Relaxed structures: Sc2InAlN4

A uniaxial stress strained Sc2InAlN4 along [100]. Positive strain is tensile. Indices refer to the conventional cell of the ordered crystal (C2/m). The atoms and the rest of the lattice relaxed, so that the only stress is the imposed one.

Sc2InAlN4 (C2/m), relaxed in BEEF-vdW (VASP):
{"group": "C2/m", "cell": {"a": 10.367, "b": 3.181, "c": 5.533, "beta": 100.66}, "sites": [["Al", "2c", 0, 0, 0.5], ["In", "2b", 0, 0.5, 0], ["N", "4i", 0.1183, 0.5, 0.3901], ["N", "4i", 0.1277, 0, 0.854], ["Sc", "4i", 0.2499, 0, 0.254]]}

Sc2InAlN4 (C2/m), -0.8% uniaxial strain along [100], relaxed in r2SCAN (VASP):
{"group": "C2/m", "cell": {"a": 10.225, "b": 3.163, "c": 5.504, "beta": 100.41}, "sites": [["Al", "2c", 0, 0, 0.5], ["In", "2b", 0, 0.5, 0], ["N", "4i", 0.118, 0.5, 0.3897], ["N", "4i", 0.1265, 0, 0.8548], ["Sc", "4i", 0.2496, 0, 0.2542]]}

Sc2InAlN4 (C2/m), -0.8% uniaxial strain along [100], relaxed in PBEsol (Quantum ESPRESSO):
{"group": "C2/m", "cell": {"a": 10.147, "b": 3.149, "c": 5.477, "beta": 100.44}, "sites": [["Al", "2c", 0, 0, 0.5], ["In", "2b", 0, 0.5, 0], ["N", "4i", 0.1189, 0.5, 0.3899], ["N", "4i", 0.1276, 0, 0.8557], ["Sc", "4i", 0.249, 0, 0.2535]]}

Sc2InAlN4 (C2/m), -0.8% uniaxial strain along [100], relaxed in BEEF-vdW (VASP):
{"group": "C2/m", "cell": {"a": 10.285, "b": 3.183, "c": 5.543, "beta": 100.45}, "sites": [["Al", "2c", 0, 0, 0.5], ["In", "2b", 0, 0.5, 0], ["N", "4i", 0.1185, 0.5, 0.3905], ["N", "4i", 0.1275, 0, 0.8541], ["Sc", "4i", 0.2497, 0, 0.2543]]}

Sc2InAlN4 (C2/m), -1.6% uniaxial strain along [100], relaxed in r2SCAN (VASP):
{"group": "C2/m", "cell": {"a": 10.143, "b": 3.165, "c": 5.514, "beta": 100.24}, "sites": [["Al", "2c", 0, 0, 0.5], ["In", "2b", 0, 0.5, 0], ["N", "4i", 0.1181, 0.5, 0.3901], ["N", "4i", 0.1264, 0, 0.8549], ["Sc", "4i", 0.2495, 0, 0.2545]]}

Sc2InAlN4 (C2/m), -1.6% uniaxial strain along [100], relaxed in PBEsol (Quantum ESPRESSO):
{"group": "C2/m", "cell": {"a": 10.065, "b": 3.152, "c": 5.487, "beta": 100.28}, "sites": [["Al", "2c", 0, 0, 0.5], ["In", "2b", 0, 0.5, 0], ["N", "4i", 0.1191, 0.5, 0.3903], ["N", "4i", 0.1275, 0, 0.8558], ["Sc", "4i", 0.2488, 0, 0.2538]]}

Sc2InAlN4 (C2/m), -1.6% uniaxial strain along [100], relaxed in BEEF-vdW (VASP):
{"group": "C2/m", "cell": {"a": 10.202, "b": 3.185, "c": 5.554, "beta": 100.27}, "sites": [["Al", "2c", 0, 0, 0.5], ["In", "2b", 0, 0.5, 0], ["N", "4i", 0.1186, 0.5, 0.3909], ["N", "4i", 0.1274, 0, 0.8541], ["Sc", "4i", 0.2495, 0, 0.2547]]}

Sc2InAlN4 (C2/m), -2.4% uniaxial strain along [100], relaxed in r2SCAN (VASP):
{"group": "C2/m", "cell": {"a": 10.06, "b": 3.168, "c": 5.525, "beta": 100.1}, "sites": [["Al", "2c", 0, 0, 0.5], ["In", "2b", 0, 0.5, 0], ["N", "4i", 0.1182, 0.5, 0.3904], ["N", "4i", 0.1263, 0, 0.8549], ["Sc", "4i", 0.2494, 0, 0.2548]]}

Sc2InAlN4 (C2/m), -2.4% uniaxial strain along [100], relaxed in PBEsol (Quantum ESPRESSO):
{"group": "C2/m", "cell": {"a": 9.984, "b": 3.156, "c": 5.498, "beta": 100.14}, "sites": [["Al", "2c", 0, 0, 0.5], ["In", "2b", 0, 0.5, 0], ["N", "4i", 0.1192, 0.5, 0.3907], ["N", "4i", 0.1274, 0, 0.8558], ["Sc", "4i", 0.2487, 0, 0.2541]]}

Sc2InAlN4 (C2/m), -2.4% uniaxial strain along [100], relaxed in BEEF-vdW (VASP):
{"group": "C2/m", "cell": {"a": 10.119, "b": 3.188, "c": 5.565, "beta": 100.12}, "sites": [["Al", "2c", 0, 0, 0.5], ["In", "2b", 0, 0.5, 0], ["N", "4i", 0.1187, 0.5, 0.3913], ["N", "4i", 0.1273, 0, 0.8541], ["Sc", "4i", 0.2494, 0, 0.255]]}

Sc2InAlN4 (C2/m), -2.4% uniaxial strain along [100], other dimensions held, relaxed in r2SCAN (VASP):
{"group": "C2/m", "cell": {"a": 10.06, "b": 3.16, "c": 5.49, "beta": 100.34}, "sites": [["Al", "2c", 0, 0, 0.5], ["In", "2b", 0, 0.5, 0], ["N", "4i", 0.1181, 0.5, 0.3901], ["N", "4i", 0.1264, 0, 0.8545], ["Sc", "4i", 0.2491, 0, 0.2543]]}

Sc2InAlN4 (C2/m), -2.4% uniaxial strain along [100], other dimensions held, relaxed in PBEsol (Quantum ESPRESSO):
{"group": "C2/m", "cell": {"a": 9.984, "b": 3.146, "c": 5.463, "beta": 100.37}, "sites": [["Al", "2c", 0, 0, 0.5], ["In", "2b", 0, 0.5, 0], ["N", "4i", 0.1191, 0.5, 0.3904], ["N", "4i", 0.1275, 0, 0.8554], ["Sc", "4i", 0.2484, 0, 0.2535]]}

Sc2InAlN4 (C2/m), -2.4% uniaxial strain along [100], other dimensions held, relaxed in BEEF-vdW (VASP):
{"group": "C2/m", "cell": {"a": 10.119, "b": 3.181, "c": 5.529, "beta": 100.4}, "sites": [["Al", "2c", 0, 0, 0.5], ["In", "2b", 0, 0.5, 0], ["N", "4i", 0.1186, 0.5, 0.3909], ["N", "4i", 0.1273, 0, 0.8538], ["Sc", "4i", 0.249, 0, 0.2544]]}
